Relaxed structures: Li5Cl4Br

Hydrostatic pressure was applied to Li5Cl4Br. The atoms and the lattice relaxed at each pressure.

Li5Cl4Br (I4/mmm), at 4 GPa, relaxed in PBEsol:
{"group": "I4/mmm", "cell": {"a": 3.525, "c": 24.848}, "sites": [["Br", "2b", 0, 0, 0.5], ["Cl", "4e", 0, 0, 0.1024], ["Cl", "4e", 0, 0, 0.2987], ["Li", "2a", 0, 0, 0], ["Li", "4e", 0, 0, 0.2004], ["Li", "4e", 0, 0, 0.3956]]}

Li5Cl4Br (I4/mmm), at 8 GPa, relaxed in PBEsol:
{"group": "I4/mmm", "cell": {"a": 3.444, "c": 24.274}, "sites": [["Br", "2b", 0, 0, 0.5], ["Cl", "4e", 0, 0, 0.1021], ["Cl", "4e", 0, 0, 0.2988], ["Li", "2a", 0, 0, 0], ["Li", "4e", 0, 0, 0.2003], ["Li", "4e", 0, 0, 0.3959]]}

Li5Cl4Br (I4/mmm), at 12 GPa, relaxed in PBEsol:
{"group": "I4/mmm", "cell": {"a": 3.38, "c": 23.835}, "sites": [["Br", "2b", 0, 0, 0.5], ["Cl", "4e", 0, 0, 0.1019], ["Cl", "4e", 0, 0, 0.2988], ["Li", "2a", 0, 0, 0], ["Li", "4e", 0, 0, 0.2003], ["Li", "4e", 0, 0, 0.396]]}

Li5Cl4Br (I4/mmm), at 16 GPa, relaxed in PBEsol:
{"group": "I4/mmm", "cell": {"a": 3.329, "c": 23.475}, "sites": [["Br", "2b", 0, 0, 0.5], ["Cl", "4e", 0, 0, 0.1018], ["Cl", "4e", 0, 0, 0.2988], ["Li", "2a", 0, 0, 0], ["Li", "4e", 0, 0, 0.2002], ["Li", "4e", 0, 0, 0.3961]]}
